Computed properties of Ba3TaTi2O9 (P-3m1)

This crystal was modelled from BaTiO3 (Pm-3m) by replacing 33.3% of the Ti by Ta in an ordered pattern.

Our DFT code relaxed the cell in r2SCAN, with our DFT code's soft PAW datasets, plane waves to 500 eV, Gaussian smearing of 0.1 eV. A copy was also relaxed with the hybrid HSE06 (our DFT code) and the machine-learned potential SevenNet-0.

Computing times, on virtual CPUs of a shared Intel Xeon server
Method | k-points | One run
r2SCAN (our DFT code) | 7×7×5 | 81 s on 1 CPU
r2SCAN (VASP) | 7×7×5 | not given
TASK (VASP) | 7×7×5 | not given
r2SCAN (our DFT code, second run) | 7×7×5 | 96 s on 1 CPU
HSE06 (our DFT code) | 7×7×5 | 2.2 min on 16 CPUs
SevenNet-0 | n/a | under 1 s on 1 CPU
PBEsol+DMFT (w2dynamics) | 8×8×6 | not given
One run is the wall time to compute the 15-atom cell from scratch, at fixed geometry with those k-points, plus any analysis of its bands, orbitals and charges, which differs between methods. DMFT's k-points and times are for primitive cells, which can have fewer atoms, and one run covers its bands and all the iterations of its loop.

HSE06 tends to make a metal's bands too wide and its moments too large, so a GGA is often nearer to measurement. The density of states is a broadened average over interpolated bands, and can be 20% or more from the value at the Fermi level itself.

data_Ba3TaTi2O9
_symmetry_space_group_name_H-M 'P-3m1'
_symmetry_Int_Tables_number 164
_cell_length_a 5.703
_cell_length_b 5.703
_cell_length_c 6.992
_cell_angle_alpha 90
_cell_angle_beta 90
_cell_angle_gamma 120
loop_
_atom_site_label
_atom_site_fract_x
_atom_site_fract_y
_atom_site_fract_z
O1 0.1659 0.3319 0.334
O2 0 0.5 0
Ta1 0 0 0.5
Ti1 0.3333 0.6667 0.1582
Ba1 0.6667 0.3333 0.3305
Ba2 0 0 0

Property | r2SCAN | HSE06 | SevenNet-0
Formation energy (eV/atom) | −3.368 | −3.165 | −3.100
Volume per atom (Å³) | 13.13 | 12.98 | 13.57
Bulk modulus (GPa) | n/a | n/a | 146
Density of states within 0.4 eV of E_F (states/eV per atom) | 0.23 | 0.19 | n/a

It has no band gap in r2SCAN, and the states at the Fermi level are mainly Ti d. It has none in HSE06 either. Dynamical mean-field theory (PBEsol+DMFT in w2dynamics; U = 4.6 eV and J = 0.57 eV on Ti d; a static U of 8 eV on O p) describes the paramagnet at 600 K. Such results depend on U and J, and some true Mott insulators stay metals. The paramagnet is a Fermi liquid. It has a mass enhancement of 1.3 and no large unscreened d moment.

At 0 K, SevenNet-0 finds no imaginary vibration in a supercell of 60 atoms. Its r2SCAN energy of mixing from BaTiO3 and BaTaO3 in the Pm-3m structure is −51 meV/atom.